Crystal record: K3Bi3TeS2Se3 (Cm)

This crystal was derived from KBiSSe (R3m) by replacing 33.3% of the S by Te in an ordered pattern.

We optimised the atoms and lattice with plane-wave r2SCAN in our DFT code, keeping the symmetry. We then ran the hybrid HSE06 (our DFT code) on the result. For comparison we relaxed it with PBEsol (our DFT code).

Computing times, on virtual CPUs of a shared AMD EPYC server
Method | k-points | One run
r2SCAN (our DFT code) | 4×4×3 | 1.7 min on 1 CPU
PBEsol (our DFT code) | 4×4×3 | 66 s on 1 CPU
SCAN (VASP) | 4×4×3 | not given
LMBJ (VASP) | 4×4×3 | not given
DD-r2SCANH (VASP) | 2×2×2 | not given
HSE06 (our DFT code) | 2×2×2 | 47 s on 1 CPU
One run is the wall time to compute the 12-atom cell from scratch, at fixed geometry with those k-points, plus any analysis of its bands, orbitals and charges, which differs between methods. One run of DD-r2SCANH (VASP) leaves out the run for its permittivity.

Spin-orbit coupling is left out of the properties listed below, though the crystal holds Bi and Te. The formation energy's elemental references include the S8 molecule.

{"space_group": "Cm (No. 8)", "abc_angstrom": [7.403, 12.87, 8.087], "angles": [90, 108.03, 90], "sites": [["Te", "2a", 0.247, 0, 0.7468], ["S", "4b", 0.2403, 0.3303, 0.7125], ["K", "2a", 0.9739, 0, 0.006], ["K", "4b", 0.0176, 0.3209, 0.0111], ["Se", "4b", 0.2659, 0.1603, 0.2974], ["Se", "2a", 0.7656, 0, 0.2974], ["Bi", "4b", 0.4984, 0.3272, 0.5148], ["Bi", "2a", 0.5116, 0, 0.506]]}

Property | r2SCAN | HSE06 | PBEsol
Band gap (eV) | 1.48 | 1.74 | 1.11
Formation energy (eV/atom) | −0.879 | n/a | −0.757
Volume per atom (Å³) | 30.53 | n/a | 29.68
Mean static permittivity | 46.9 | n/a | n/a
Bulk modulus (GPa) | n/a | n/a | 35
Harmonic-mean electron mass (m_e) | 0.218 | n/a | 0.183

In r2SCAN the gap is indirect; the valence edge is mainly Se p and Te p; the conduction edge is mainly Bi p.

At 0 K, r2SCAN finds no imaginary vibration at the zone centre. Its r2SCAN energy of mixing from KBiSSe and KBiTeSe in the R3m structure is +16 meV/atom.